Relaxed structures: Rh2Ni3

Films of Rh2Ni3 with (10-11) faces were cut to different thicknesses. Each has the bulk's composition, and bare surfaces. Indices refer to the conventional cell of the ordered crystal (R-3m). On the cubic axes of the simpler crystal in which Ni and Rh aren't told apart, (10-11) is of the type {733}. The in-plane lattice was held at the bulk's, and all atoms relaxed.

The (10-11) surface of Rh2Ni3 (R-3m), 4.5 Å film, spin-polarized, relaxed in PBEsol:
10
Lattice="2.587 0 0 -1.2935 10.3058 0 0 0 17.0269" pbc="T T F"
Rh 1.294 8.185 6.702
Ni 0 4.107 7.215
Ni 0 10.144 7.458
Ni 1.294 5.993 7.814
Rh 0 1.858 8.093
Rh 0 7.96 8.934
Ni 1.294 3.825 9.213
Ni 1.294 9.98 9.568
Ni 0 5.712 9.812
Rh 1.294 1.633 10.325

The (10-11) surface of Rh2Ni3 (R-3m), 4.5 Å film, spin-polarized, relaxed in r2SCAN (doubtful):
10
Lattice="2.6031 0 0 -1.3016 10.3762 0 0 0 17.0269" pbc="T T F"
Rh 1.302 8.192 6.691
Ni 0 4.129 7.165
Ni 0 10.183 7.448
Ni 1.302 6.014 7.852
Rh 0 1.864 8.074
Rh 0 8.021 8.953
Ni 1.302 3.872 9.175
Ni 1.302 10.079 9.579
Ni 0 5.756 9.862
Rh 1.302 1.694 10.336

The (10-11) surface of Rh2Ni3 (R-3m), 6.7 Å film, spin-polarized, relaxed in PBEsol:
15
Lattice="2.587 0 0 -1.2935 10.3058 0 0 0 19.2615" pbc="T T F"
Rh 1.294 8.185 6.657
Ni 0 4.131 7.214
Ni 0 10.144 7.511
Ni 1.294 5.983 7.934
Rh 0 1.87 8.133
Rh 0 7.958 8.863
Ni 1.294 3.878 9.197
Ni 1.294 9.981 9.631
Ni 0 5.779 10.064
Rh 1.294 1.698 10.399
Rh 1.294 7.787 11.129
Ni 0 3.674 11.328
Ni 0 9.818 11.751
Ni 1.294 5.525 12.048
Rh 0 1.471 12.605

The (10-11) surface of Rh2Ni3 (R-3m), 6.7 Å film, spin-polarized, relaxed in r2SCAN (doubtful):
15
Lattice="2.6031 0 0 -1.3016 10.3762 0 0 0 19.2615" pbc="T T F"
Rh 1.302 8.193 6.573
Ni 0 4.144 7.211
Ni 0 10.176 7.478
Ni 1.302 6.013 7.914
Rh 0 1.851 8.146
Rh 0 7.995 8.829
Ni 1.302 3.914 9.197
Ni 1.302 10.049 9.631
Ni 0 5.808 10.065
Rh 1.302 1.727 10.432
Rh 1.302 7.871 11.115
Ni 0 3.71 11.347
Ni 0 9.923 11.784
Ni 1.302 5.579 12.05
Rh 0 1.529 12.689

The (10-11) surface of Rh2Ni3 (R-3m), 8.9 Å film, spin-polarized, relaxed in PBEsol:
20
Lattice="2.587 0 0 -1.2935 10.3058 0 0 0 21.4961" pbc="T T F"
Rh 1.294 8.198 6.615
Ni 0 4.125 7.249
Ni 0 10.151 7.525
Ni 1.294 5.98 7.951
Rh 0 1.875 8.14
Rh 0 7.956 8.818
Ni 1.294 3.891 9.249
Ni 1.294 9.985 9.676
Ni 0 5.786 10.124
Rh 1.294 1.697 10.432
Rh 1.294 7.797 11.065
Ni 0 3.708 11.372
Ni 0 9.815 11.82
Ni 1.294 5.603 12.247
Rh 0 1.538 12.678
Rh 0 7.619 13.356
Ni 1.294 3.514 13.545
Ni 1.294 9.649 13.971
Ni 0 5.369 14.247
Rh 1.294 1.296 14.881
